Magnetic moments of RbK5Cr2O7 (Pc)

The starting structure is that of K6Ti2O7 (Pc), with Ti replaced by Cr, and the K on one of its sites replaced by Rb.

VASP relaxed the atoms and the lattice in PBE+U, with PBE PAW potentials (O, K_sv, Cr_pv, Rb_sv), a 520 eV cutoff, Gaussian smearing of 0.05 eV, U = 3.7 eV on Cr d and 4×3×3 k-points along the computed cell's own vectors. r2SCAN was run once at that geometry, with no U, from the same starting spins. Its potential for Cr has the 3p shell in the core. The spins are collinear and spin–orbit coupling is left out, so no moment has an orbital part. An atom's moment is the part within a sphere round it, so the atoms' moments needn't add up to the cell's. In a test, such moments on V to Ni lay typically 0.2 to 0.4 μB from measured ordered moments. In a test, a search of spin orders like the one below ended with antiparallel spins for three in four known antiferromagnets, and with parallel ones for seven in eight ferromagnets.

Computing times, on virtual CPUs of a shared Intel Xeon server
Method | k-points | Work | Runs | Total CPU time
PBE+U (VASP) | 4×3×3 | 1 cell of 30 atoms, relaxed | 8 | 8.9 h
r2SCAN (VASP) | 4×3×3 | 1 cell of 30 atoms, fixed geometry | 1 | 2.6 h
A total includes any relaxation, mostly from another method's geometry, and further runs for band edges, spin states, other properties or references, whose cells and meshes can differ.

The PBE+U formation energy is against the pure elements, each relaxed by the same method but with no U on Cr. It includes the fitted corrections of Wang et al. (2021) that the Materials Project uses: −0.687 eV for each O and −1.999 eV for each Cr. In a test on known compounds, such values lay typically 0.05 eV per atom from measured enthalpies, and over 0.18 in one case of ten. It doesn't show whether the crystal is stable against other compounds.

The crystal is monoclinic, Pc (No. 7), with a = 6.645 Å, b = 9.365 Å, c = 11.325 Å, β = 123.1°. These and the sites are of the conventional cell, and the computed one has 30 atoms.

Element | Site | Position | Spin moment in PBE+U (μB) | Spin moment in r2SCAN (μB)
O | 2a | 0.2606, 0.0881, 0.9890 | −0.02 | 0.01
O | 2a | 0.8116, 0.4539, 0.2919 | 0.01 | −0.02
O | 2a | 0.5727, 0.6566, 0.0597 | 0.02 | −0.01
O | 2a | 0.0672, 0.1584, 0.1619 | −0.02 | 0.00
O | 2a | 0.7963, 0.0392, 0.4253 | −0.01 | 0.02
O | 2a | 0.8067, 0.7466, 0.3607 | 0.00 | 0.00
O | 2a | 0.3476, 0.5850, 0.2176 | 0.02 | −0.01
K | 2a | 0.3692, 0.1001, 0.7908 | 0.00 | 0.00
K | 2a | 0.2474, 0.6005, 0.4246 | 0.00 | 0.00
K | 2a | 0.9010, 0.4544, 0.0778 | 0.00 | 0.00
K | 2a | 0.5159, 0.2750, 0.3104 | 0.00 | 0.00
K | 2a | 0.7210, 0.0439, 0.6413 | 0.00 | 0.00
Cr | 2a | 0.9952, 0.1120, 0.9911 | 1.94 | 1.79
Cr | 2a | 0.6222, 0.6079, 0.2254 | −1.94 | −1.79
Rb | 2a | 0.1106, 0.2252, 0.4153 | 0.00 | 0.00

Net spin moment of the 30-atom cell: PBE+U gives 0.00 μB, r2SCAN gives 0.00 μB
Formation energy: PBE+U gives −1.919 eV/atom
Volume: PBE+U gives 19.68 Å³ per atom

In PBE+U the state given has antiparallel spins that cancel, and a gap at the computed k-points. Its spins started with sizes of 4 μB on Cr. The crystal was first relaxed from a start with parallel spins, and two other patterns of signs were then tried at that geometry. The lower lay 27 meV per atom of Cr below the first state, so it was relaxed in its turn and is the one given. The first had parallel spins, with a net moment of 8.00 μB for this cell. An order that wasn't tried may lie lower. The relaxation kept the symmetry of the atoms and their starting spins. Any distortions of under 0.02 Å were then averaged out.